Relaxed structures: AgAl3

Films of AgAl3 with (010) faces were cut to different thicknesses. Each has the bulk's composition, and bare surfaces. Indices refer to the conventional cell of the ordered crystal (C2/m). On the cubic axes of the simpler crystal in which Al and Ag aren't told apart, (010) is of the type {110}. The in-plane lattice was held at the bulk's, and all atoms relaxed.

AgAl3 (R-3m), relaxed in PBEsol (VASP):
{"group": "R-3m", "cell": {"a": 2.873, "c": 27.298}, "sites": [["Ag", "3a", 0, 0, 0], ["Al", "3b", 0, 0, 0.5], ["Al", "6c", 0, 0, 0.2507]]}

The (010) surface of AgAl3 (R-3m), 4.3 Å film, relaxed in PBEsol (VASP):
12
Lattice="9.25 0.0359 0 -0.9128 4.882 0 0 0 15.8937" pbc="T T F"
Al 4.625 0.018 6.509
Al 2.081 1.204 6.486
Ag -0.456 2.441 6.509
Al 6.257 3.714 6.486
Ag 0 0 7.947
Al 6.756 1.282 7.947
Al 4.169 2.459 7.947
Al 1.581 3.635 7.947
Al 4.625 0.018 9.384
Al 2.081 1.204 9.408
Ag -0.456 2.441 9.385
Al 6.257 3.714 9.408

The (010) surface of AgAl3 (R-3m), 5.8 Å film, relaxed in PBEsol (VASP):
16
Lattice="9.25 0.0359 0 -0.9128 4.882 0 0 0 17.3406" pbc="T T F"
Al 4.625 0.018 6.618
Al 2.095 1.208 6.623
Ag -0.456 2.441 6.597
Al 6.242 3.71 6.623
Ag 0 0 7.787
Al 6.748 1.28 7.893
Al 4.169 2.459 7.948
Al 1.589 3.638 7.893
Al 4.625 0.018 9.392
Al 2.045 1.197 9.448
Al 6.292 3.721 9.448
Ag -0.456 2.441 9.554
Ag 0 0 10.744
Al 6.699 1.269 10.718
Al 4.169 2.459 10.723
Al 1.639 3.649 10.718

The (010) surface of AgAl3 (R-3m), 7.2 Å film, relaxed in PBEsol (VASP):
20
Lattice="9.25 0.0359 0 -0.9128 4.882 0 0 0 18.7874" pbc="T T F"
Ag -0.456 2.441 6.549
Al 2.061 1.277 6.607
Al 6.276 3.641 6.607
Al 4.625 0.018 6.666
Ag 0 0 7.855
Al 6.76 1.247 7.944
Al 1.577 3.671 7.944
Al 4.169 2.459 7.991
Al 4.625 0.018 9.394
Al 2.036 1.24 9.394
Ag -0.456 2.441 9.394
Al 6.301 3.678 9.394
Al 6.76 1.247 10.844
Al 4.169 2.459 10.796
Al 1.577 3.671 10.844
Ag 0 0 10.932
Al 4.625 0.018 12.121
Al 2.061 1.277 12.181
Ag -0.456 2.441 12.238
Al 6.276 3.641 12.181

The (010) surface of AgAl3 (R-3m), 8.7 Å film, relaxed in PBEsol (VASP):
24
Lattice="9.25 0.0359 0 -0.9128 4.882 0 0 0 20.2343" pbc="T T F"
Al 2.042 1.3 6.64
Ag -0.456 2.441 6.556
Al 6.295 3.618 6.64
Al 4.625 0.018 6.71
Ag 0 0 7.857
Al 6.793 1.224 7.926
Al 1.544 3.694 7.926
Al 4.169 2.459 7.99
Al 4.625 0.018 9.447
Al 2.03 1.254 9.438
Ag -0.456 2.441 9.432
Al 6.307 3.664 9.438
Ag 0 0 10.802
Al 6.763 1.223 10.796
Al 4.169 2.459 10.787
Al 1.574 3.695 10.796
Al 4.625 0.018 12.244
Al 2.001 1.253 12.308
Al 6.336 3.665 12.308
Ag -0.456 2.441 12.378
Al 4.169 2.459 13.525
Al 6.751 1.177 13.594
Al 1.586 3.741 13.594
Ag 0 0 13.678
